Relaxed structures: V5Te8

In V5Te8, every V atom was replaced by Fe, Co or Ni. Each began in the structure of V5Te8, and the atoms and the lattice relaxed within its symmetry.

V5Te8 (C2/m), spin-polarized, relaxed in PBEsol (Quantum ESPRESSO):
{"group": "C2/m", "cell": {"a": 12.207, "b": 7.69, "c": 8.824, "beta": 132.96}, "sites": [["Te", "4i", 0.016, 0, 0.3216], ["Te", "4i", 0.0766, 0.5, 0.3487], ["Te", "8j", 0.2057, 0.257, 0.1663], ["V", "2a", 0, 0, 0], ["V", "4h", 0, 0.2895, 0.5], ["V", "4i", 0.2163, 0.5, 0.9463]]}

Ni5Te8 (C2/m), relaxed in PBEsol (Quantum ESPRESSO):
{"group": "C2/m", "cell": {"a": 10.417, "b": 7.726, "c": 8.5, "beta": 127.57}, "sites": [["Ni", "2a", 0, 0, 0], ["Ni", "4h", 0, 0.2433, 0.5], ["Ni", "4i", 0.2487, 0, 0.995], ["Te", "4i", 0.2036, 0.5, 0.6612], ["Te", "4i", 0.2123, 0, 0.6675], ["Te", "8j", 0.04, 0.2555, 0.8297]]}

Fe5Te8 (C2/m), held on the lattice of V5Te8, spin-polarized, relaxed in PBEsol (Quantum ESPRESSO):
{"group": "C2/m", "cell": {"a": 12.211, "b": 7.688, "c": 8.825, "beta": 132.97}, "sites": [["Fe", "2a", 0, 0, 0], ["Fe", "4h", 0, 0.2921, 0.5], ["Fe", "4i", 0.2169, 0.5, 0.9571], ["Te", "4i", 0.0034, 0, 0.3099], ["Te", "4i", 0.0632, 0.5, 0.3429], ["Te", "8j", 0.2127, 0.2472, 0.1596]]}
